Relaxed structures: Pt4Ge3Si3

A uniaxial stress strained Pt4Ge3Si3 along [11-20]. Positive strain is tensile. The atoms and the rest of the lattice relaxed, so that the only stress is the imposed one.

Pt4Ge3Si3 (P-6m2), +1% uniaxial strain along [11-20], relaxed in PBE (VASP):
{"group": "Amm2", "cell": {"a": 12.353, "b": 4.061, "c": 6.915}, "sites": [["Ge", "2a", 0, 0, 0.997], ["Ge", "4c", 0.318, 0, 0.3312], ["Pt", "4c", 0.1129, 0, 0.3331], ["Pt", "4c", 0.3905, 0, 0.6674], ["Si", "2b", 0.5, 0, 0.0024], ["Si", "4c", 0.1832, 0, 0.6686]]}

Pt4Ge3Si3 (P-6m2), +2% uniaxial strain along [11-20], relaxed in PBE (VASP):
{"group": "Amm2", "cell": {"a": 12.335, "b": 4.102, "c": 6.869}, "sites": [["Ge", "2a", 0, 0, 0.9946], ["Ge", "4c", 0.3182, 0, 0.3288], ["Pt", "4c", 0.1129, 0, 0.3334], ["Pt", "4c", 0.3904, 0, 0.6675], ["Si", "2b", 0.5, 0, 0.0043], ["Si", "4c", 0.1831, 0, 0.6708]]}

Pt4Ge3Si3 (P-6m2), +3% uniaxial strain along [11-20], relaxed in PBE (VASP):
{"group": "Amm2", "cell": {"a": 12.315, "b": 4.142, "c": 6.828}, "sites": [["Ge", "2a", 0, 0, 0.9917], ["Ge", "4c", 0.3184, 0, 0.3273], ["Pt", "4c", 0.113, 0, 0.3327], ["Pt", "4c", 0.3902, 0, 0.6687], ["Si", "2b", 0.5, 0, 0.0066], ["Si", "4c", 0.183, 0, 0.6722]]}

Pt4Ge3Si3 (P-6m2), +3% uniaxial strain along [11-20], other dimensions held, relaxed in PBE (VASP):
{"group": "Amm2", "cell": {"a": 12.368, "b": 4.142, "c": 6.965}, "sites": [["Ge", "2a", 0, 0, 0.9958], ["Ge", "4c", 0.319, 0, 0.3293], ["Pt", "4c", 0.1133, 0, 0.3338], ["Pt", "4c", 0.39, 0, 0.6672], ["Si", "2b", 0.5, 0, 0.0031], ["Si", "4c", 0.1827, 0, 0.6703]]}
